Monoclinic Co4Pt4NiRh5 from first principles

This crystal was built from Co2Pt2Cu3 (R3m; itself made from Cu by substitution) by replacing Cu by Ni, then replacing 83.3% of the Ni by Rh in an ordered pattern.

We optimised the atoms and lattice with plane-wave PBEsol in VASP, keeping the symmetry. We then ran r2SCAN (VASP) on the result. For comparison we relaxed it with the machine-learned potential SevenNet-l3i5.

Computing times, on virtual CPUs of a shared Intel Xeon server
Method | k-points | One run
PBEsol (VASP) | 12×7×2 | 3.8 min on 16 CPUs
r2SCAN (VASP) | 12×7×2 | 13 min on 16 CPUs
SevenNet-l3i5 | n/a | 1.1 s on 1 CPU
One run is the wall time to compute the 14-atom cell from scratch, at fixed geometry with those k-points, plus any analysis of its bands, orbitals and charges, which differs between methods.

The density of states is a broadened average over interpolated bands, and can be 20% or more from the value at the Fermi level itself. The spins were started parallel, and another order may lie lower.

Property | PBEsol | SevenNet-l3i5 | r2SCAN
Formation energy (eV/atom) | 0.050 | 0.022 | n/a
Spin moment per atom (μB) | 0.71 | n/a | 0.95
Volume per atom (Å³) | 13.09 | 13.55 | n/a
Bulk modulus (GPa) | n/a | 251 | n/a
Density of states within 0.4 eV of E_F (states/eV per atom) | 1.41 | n/a | 1.11

It has no band gap in PBEsol, and the states at the Fermi level are mainly Rh d, Co d and Pt d.

At 0 K, SevenNet-l3i5 finds no imaginary vibration at the zone centre. In PBEsol it is unstable against its elements.

The crystal is monoclinic (Pm). Its primitive cell in fractional coordinates:
a, b, c = 2.66, 4.609, 15.028 Å; α, β, γ = 95.88°, 90°, 90°
Co 0 0.8668 0.5801
Co 0.5 0.3559 0.5796
Co 0 0.3024 0.8572
Co 0.5 0.7665 0.8551
Rh 0 0.9945 0.9843
Rh 0.5 0.9288 0.287
Rh 0 0.4293 0.2864
Rh 0.5 0.073 0.7188
Rh 0 0.5733 0.7158
Ni 0.5 0.4939 0.9875
Pt 0 0.7093 0.1343
Pt 0.5 0.2113 0.1348
Pt 0 0.1475 0.439
Pt 0.5 0.6475 0.44